Relaxed structures: PdAu3

In PdAu3, a fraction x of the Au atoms was replaced by Cd. Every composition used one cell of 8 atoms with 6 of these sites, and the atoms and the lattice relaxed.

PdAu3 (Fmmm), relaxed in r2SCAN (our DFT code):
{"group": "Fmmm", "cell": {"a": 5.773, "b": 5.815, "c": 8.014}, "sites": [["Au", "4b", 0, 0, 0.5], ["Au", "8f", 0.25, 0.25, 0.25], ["Pd", "4a", 0, 0, 0]]}

PdAu3 (Fmmm), relaxed in PBEsol (our DFT code):
{"group": "Fmmm", "cell": {"a": 5.721, "b": 5.74, "c": 7.954}, "sites": [["Au", "4b", 0, 0, 0.5], ["Au", "8f", 0.25, 0.25, 0.25], ["Pd", "4a", 0, 0, 0]]}

PdAu3 (Fmmm), relaxed in AM05 (VASP):
{"group": "Fmmm", "cell": {"a": 5.712, "b": 5.733, "c": 7.937}, "sites": [["Au", "4b", 0, 0, 0.5], ["Au", "8f", 0.25, 0.25, 0.25], ["Pd", "4a", 0, 0, 0]]}

PdAu3 (Fmmm), relaxed in TM (VASP):
{"group": "Fmmm", "cell": {"a": 5.732, "b": 5.749, "c": 7.984}, "sites": [["Au", "4b", 0, 0, 0.5], ["Au", "8f", 0.25, 0.25, 0.25], ["Pd", "4a", 0, 0, 0]]}

PdAu3 (Fmmm), relaxed in r2SCAN+SOC (our DFT code):
{"group": "Fmmm", "cell": {"a": 5.76, "b": 5.786, "c": 8.009}, "sites": [["Au", "4b", 0, 0, 0.5], ["Au", "8f", 0.25, 0.25, 0.25], ["Pd", "4a", 0, 0, 0]]}

PdAu3 (Fmmm), relaxed in HSE06 (our DFT code):
{"group": "Fmmm", "cell": {"a": 5.777, "b": 5.797, "c": 8.05}, "sites": [["Au", "4b", 0, 0, 0.5], ["Au", "8f", 0.25, 0.25, 0.25], ["Pd", "4a", 0, 0, 0]]}

PdCdAu2 (F222), relaxed in r2SCAN (our DFT code):
{"group": "F222", "cell": {"a": 5.822, "b": 5.83, "c": 8.11}, "sites": [["Au", "4b", 0, 0, 0.5], ["Au", "4d", 0.25, 0.25, 0.75], ["Cd", "4c", 0.25, 0.25, 0.25], ["Pd", "4a", 0, 0, 0]]}

PdCdAu2 (F222), relaxed in PBEsol (our DFT code):
{"group": "F222", "cell": {"a": 5.773, "b": 5.782, "c": 8.02}, "sites": [["Au", "4b", 0, 0, 0.5], ["Au", "4d", 0.25, 0.25, 0.75], ["Cd", "4c", 0.25, 0.25, 0.25], ["Pd", "4a", 0, 0, 0]]}

PdCdAu2 (F222), relaxed in TM (VASP):
{"group": "F222", "cell": {"a": 5.786, "b": 5.794, "c": 8.047}, "sites": [["Au", "4b", 0, 0, 0.5], ["Au", "4d", 0.25, 0.25, 0.75], ["Cd", "4c", 0.25, 0.25, 0.25], ["Pd", "4a", 0, 0, 0]]}

PdCdAu2 (F222), relaxed in r2SCAN+SOC (our DFT code):
{"group": "F222", "cell": {"a": 5.817, "b": 5.826, "c": 8.077}, "sites": [["Au", "4b", 0, 0, 0.5], ["Au", "4d", 0.25, 0.25, 0.75], ["Cd", "4c", 0.25, 0.25, 0.25], ["Pd", "4a", 0, 0, 0]]}

PdCdAu2 (F222), relaxed in HSE06 (our DFT code):
{"group": "F222", "cell": {"a": 5.843, "b": 5.846, "c": 8.102}, "sites": [["Au", "4b", 0, 0, 0.5], ["Au", "4c", 0.25, 0.25, 0.25], ["Cd", "4d", 0.25, 0.25, 0.75], ["Pd", "4a", 0, 0, 0]]}

PdCd2Au (Fmmm), relaxed in r2SCAN (our DFT code):
{"group": "Fmmm", "cell": {"a": 6.144, "b": 6.201, "c": 7.469}, "sites": [["Au", "4b", 0, 0, 0.5], ["Cd", "8f", 0.25, 0.25, 0.25], ["Pd", "4a", 0, 0, 0]]}

PdCd2Au (Fmmm), relaxed in PBEsol (our DFT code):
{"group": "Fmmm", "cell": {"a": 5.992, "b": 6.015, "c": 7.668}, "sites": [["Au", "4b", 0, 0, 0.5], ["Cd", "8f", 0.25, 0.25, 0.25], ["Pd", "4a", 0, 0, 0]]}

PdCd2Au (Fmmm), relaxed in AM05 (VASP):
{"group": "Fmmm", "cell": {"a": 5.973, "b": 6.012, "c": 7.718}, "sites": [["Au", "4b", 0, 0, 0.5], ["Cd", "8f", 0.25, 0.25, 0.25], ["Pd", "4a", 0, 0, 0]]}

PdCd2Au (Fmmm), relaxed in TM (VASP):
{"group": "Fmmm", "cell": {"a": 5.993, "b": 6.024, "c": 7.714}, "sites": [["Au", "4b", 0, 0, 0.5], ["Cd", "8f", 0.25, 0.25, 0.25], ["Pd", "4a", 0, 0, 0]]}

PdCd2Au (Fmmm), relaxed in r2SCAN+SOC (our DFT code):
{"group": "Fmmm", "cell": {"a": 6.129, "b": 6.183, "c": 7.48}, "sites": [["Au", "4b", 0, 0, 0.5], ["Cd", "8f", 0.25, 0.25, 0.25], ["Pd", "4a", 0, 0, 0]]}

PdCd2Au (Fmmm), relaxed in HSE06 (our DFT code) (doubtful: it relaxed to a cell whose proportions differ from the given one's by over 8%):
{"group": "Fmmm", "cell": {"a": 6.378, "b": 6.428, "c": 7.027}, "sites": [["Au", "4b", 0, 0, 0.5], ["Cd", "8f", 0.25, 0.25, 0.25], ["Pd", "4a", 0, 0, 0]]}

Pd2Cd5Au (Cmmm), relaxed in PBEsol (our DFT code):
{"group": "Cmmm", "cell": {"a": 5.932, "b": 7.943, "c": 5.99}, "sites": [["Au", "2b", 0, 0.5, 0], ["Cd", "2d", 0, 0, 0.5], ["Cd", "8m", 0.25, 0.25, 0.2456], ["Pd", "2a", 0, 0, 0], ["Pd", "2c", 0, 0.5, 0.5]]}

Pd2Cd5Au (Cmmm), relaxed in TM (VASP):
{"group": "Cmmm", "cell": {"a": 5.949, "b": 7.965, "c": 5.997}, "sites": [["Au", "2b", 0, 0.5, 0], ["Cd", "2d", 0, 0, 0.5], ["Cd", "8m", 0.25, 0.25, 0.2459], ["Pd", "2a", 0, 0, 0], ["Pd", "2c", 0, 0.5, 0.5]]}

Pd2Cd5Au (Cmmm), relaxed in r2SCAN+SOC (our DFT code):
{"group": "Cmmm", "cell": {"a": 6.006, "b": 7.935, "c": 6.08}, "sites": [["Au", "2b", 0, 0.5, 0], ["Cd", "2d", 0, 0, 0.5], ["Cd", "8m", 0.25, 0.25, 0.2449], ["Pd", "2a", 0, 0, 0], ["Pd", "2c", 0, 0.5, 0.5]]}

PdCd3 (Fmmm), relaxed in r2SCAN (our DFT code):
{"group": "Fmmm", "cell": {"a": 5.836, "b": 5.867, "c": 8.664}, "sites": [["Cd", "4b", 0, 0, 0.5], ["Cd", "8f", 0.25, 0.25, 0.25], ["Pd", "4a", 0, 0, 0]]}

PdCd3 (Fmmm), relaxed in PBEsol (our DFT code):
{"group": "Fmmm", "cell": {"a": 5.785, "b": 5.812, "c": 8.571}, "sites": [["Cd", "4b", 0, 0, 0.5], ["Cd", "8f", 0.25, 0.25, 0.25], ["Pd", "4a", 0, 0, 0]]}

PdCd3 (Fmmm), relaxed in TM (VASP):
{"group": "Fmmm", "cell": {"a": 5.804, "b": 5.829, "c": 8.569}, "sites": [["Cd", "4b", 0, 0, 0.5], ["Cd", "8f", 0.25, 0.25, 0.25], ["Pd", "4a", 0, 0, 0]]}

PdCd3 (Fmmm), relaxed in r2SCAN+SOC (our DFT code):
{"group": "Fmmm", "cell": {"a": 5.833, "b": 5.864, "c": 8.662}, "sites": [["Cd", "4b", 0, 0, 0.5], ["Cd", "8f", 0.25, 0.25, 0.25], ["Pd", "4a", 0, 0, 0]]}

PdCd3 (Fmmm), relaxed in HSE06 (our DFT code):
{"group": "Fmmm", "cell": {"a": 5.873, "b": 5.88, "c": 8.732}, "sites": [["Cd", "4b", 0, 0, 0.5], ["Cd", "8f", 0.25, 0.25, 0.25], ["Pd", "4a", 0, 0, 0]]}
